Relaxed structures: BaNaAgSnSe4

Hydrostatic pressure was applied to BaNaAgSnSe4. The atoms and the lattice relaxed at each pressure.

BaNaAgSnSe4 (C2), relaxed in PBE (our DFT code):
{"group": "C2", "cell": {"a": 10.628, "b": 8.458, "c": 7.518, "beta": 134.89}, "sites": [["Ag", "2b", 0, 0.748, 0.5], ["Ba", "2a", 0, 0, 0], ["Na", "2b", 0, 0.2532, 0.5], ["Se", "4c", 0.1887, 0.6724, 0.3967], ["Se", "4c", 0.2082, 0.3272, 0.0194], ["Sn", "2a", 0, 0.4998, 0]]}

BaNaAgSnSe4 (C2), relaxed in r2SCAN+D3(BJ) (our DFT code):
{"group": "C2", "cell": {"a": 10.494, "b": 8.28, "c": 7.422, "beta": 134.97}, "sites": [["Ag", "2b", 0, 0.7495, 0.5], ["Ba", "2a", 0, 0, 0], ["Na", "2b", 0, 0.251, 0.5], ["Se", "4c", 0.192, 0.6707, 0.3997], ["Se", "4c", 0.2077, 0.3291, 0.0157], ["Sn", "2a", 0, 0.5, 0]]}

BaNaAgSnSe4 (C2), at 1 GPa, relaxed in PBE (our DFT code):
{"group": "C2", "cell": {"a": 10.554, "b": 8.302, "c": 7.468, "beta": 134.89}, "sites": [["Ag", "2b", 0, 0.7484, 0.5], ["Ba", "2a", 0, 0.9998, 0], ["Na", "2b", 0, 0.2536, 0.5], ["Se", "4c", 0.1913, 0.673, 0.4001], ["Se", "4c", 0.2091, 0.3262, 0.0179], ["Sn", "2a", 0, 0.4998, 0]]}

BaNaAgSnSe4 (C2), at 1 GPa, relaxed in r2SCAN+D3(BJ) (our DFT code):
{"group": "C2", "cell": {"a": 10.436, "b": 8.15, "c": 7.38, "beta": 135.0}, "sites": [["Ag", "2b", 0, 0.2505, 0.5], ["Ba", "2a", 0, 0.9999, 0], ["Na", "2b", 0, 0.7499, 0.5], ["Se", "4c", 0.1941, 0.3285, 0.9857], ["Se", "4c", 0.2084, 0.6714, 0.4025], ["Sn", "2a", 0, 0.5, 0]]}

BaNaAgSnSe4 (C2), at 2 GPa, relaxed in PBE (our DFT code):
{"group": "C2", "cell": {"a": 10.485, "b": 8.165, "c": 7.422, "beta": 134.86}, "sites": [["Ag", "2b", 0, 0.7486, 0.5], ["Ba", "2a", 0, 0.9996, 0], ["Na", "2b", 0, 0.2553, 0.5], ["Se", "4c", 0.1936, 0.6732, 0.4032], ["Se", "4c", 0.21, 0.3253, 0.0166], ["Sn", "2a", 0, 0.4996, 0]]}

BaNaAgSnSe4 (C2), at 2 GPa, relaxed in r2SCAN+D3(BJ) (our DFT code):
{"group": "C2", "cell": {"a": 10.362, "b": 8.035, "c": 7.338, "beta": 134.87}, "sites": [["Ag", "2b", 0, 0.7496, 0.5], ["Ba", "2a", 0, 0.9993, 0], ["Na", "2b", 0, 0.2554, 0.5], ["Se", "4c", 0.1961, 0.6709, 0.405], ["Se", "4c", 0.2094, 0.3271, 0.0137], ["Sn", "2a", 0, 0.4996, 0]]}

BaNaAgSnSe4 (C2), at 4 GPa, relaxed in PBE (our DFT code) (doubtful):
{"group": "C2", "cell": {"a": 10.362, "b": 7.931, "c": 7.346, "beta": 134.76}, "sites": [["Ag", "2b", 0, 0.7492, 0.5], ["Ba", "2a", 0, 0.9988, 0], ["Na", "2b", 0, 0.2599, 0.5], ["Se", "4c", 0.1976, 0.673, 0.4085], ["Se", "4c", 0.2117, 0.3234, 0.0148], ["Sn", "2a", 0, 0.4993, 0]]}

BaNaAgSnSe4 (C2), at 4 GPa, relaxed in revPBE+D3(BJ) (CP2K):
{"group": "C2", "cell": {"a": 9.942, "b": 7.638, "c": 7.171, "beta": 133.15}, "sites": [["Ag", "2b", 0, 0.7972, 0.5], ["Ba", "2a", 0, 0.9804, 0], ["Na", "2b", 0, 0.3205, 0.5], ["Se", "4c", 0.2063, 0.6552, 0.4183], ["Se", "4c", 0.2133, 0.3006, 0.0121], ["Sn", "2a", 0, 0.4903, 0]]}
